Computed properties of ZrTi3Si4 (Cc)

The starting structure is that of TiSi (Pnma), with 1/4 of the Ti replaced by Zr in one ordered arrangement.

PBE: plane-wave DFT (Quantum ESPRESSO), gave the structure
PET-MAD-S 1.6: machine-learned potential, relaxed for itself
r2SCAN: meta-GGA DFT (GPAW), relaxed for itself

Computing times, on virtual CPUs of a shared server
Method | k-points | One run
PBE (Quantum ESPRESSO) | 6×6×6 | 4.7 min on 16 CPUs
r2SCAN (GPAW) | 6×6×6 | not given
PET-MAD-S 1.6 | n/a | under 1 s on 1 CPU
One run is the wall time to compute the 16-atom cell from scratch, at fixed geometry with those k-points, plus any analysis of its bands, orbitals and charges, which differs between methods.

The density of states is a broadened average over interpolated bands, and can be 20% or more from the value at the Fermi level itself.

data_ZrTi3Si4
_symmetry_space_group_name_H-M 'Cc'
_symmetry_Int_Tables_number 9
_cell_length_a 7.373
_cell_length_b 13.346
_cell_length_c 6.29
_cell_angle_alpha 90
_cell_angle_beta 125.86
_cell_angle_gamma 90
loop_
_atom_site_label
_atom_site_fract_x
_atom_site_fract_y
_atom_site_fract_z
Si1 0.0726 0.1422 0.6368
Si2 0.1746 0.0993 0.3548
Si3 0.0708 0.3565 0.1511
Si4 0.1817 0.5982 0.357
Ti1 0.4359 0.4619 0.3714
Ti2 0.4365 0.0358 0.8738
Ti3 0.3137 0.7129 0.1285
Zr1 0.3141 0.2126 0.1266

Property | Method and value
Formation energy (eV/atom) | PBE gives −0.794, PET-MAD-S 1.6 gives −0.825
Volume per atom (Å³) | PBE gives 15.68, PET-MAD-S 1.6 gives 15.59, r2SCAN gives 15.55
Bulk modulus (GPa) | PET-MAD-S 1.6 gives 136
Density of states within 0.4 eV of E_F (states/eV per atom) | PBE gives 0.41, r2SCAN gives 0.36

It has no band gap in PBE, and the states at the Fermi level are mainly Ti d.

At 0 K, PET-MAD-S 1.6 finds no imaginary vibration in a supercell of 32 atoms.